Relaxed structures: AlCu

In AlCu, every Cu atom was replaced by Co, Ni, Ag or Au. Each began in the structure of AlCu, and the atoms and the lattice relaxed within its symmetry.

AlAu (R-3m), relaxed in PBE:
{"group": "R-3m", "cell": {"a": 3.175, "c": 11.982}, "sites": [["Al", "3a", 0, 0, 0], ["Au", "3b", 0, 0, 0.5]]}

AlAg (R-3m), held on the lattice of AlCu, relaxed in PBE:
{"group": "R-3m", "cell": {"a": 2.783, "c": 12.337}, "sites": [["Ag", "3b", 0, 0, 0.5], ["Al", "3a", 0, 0, 0]]}
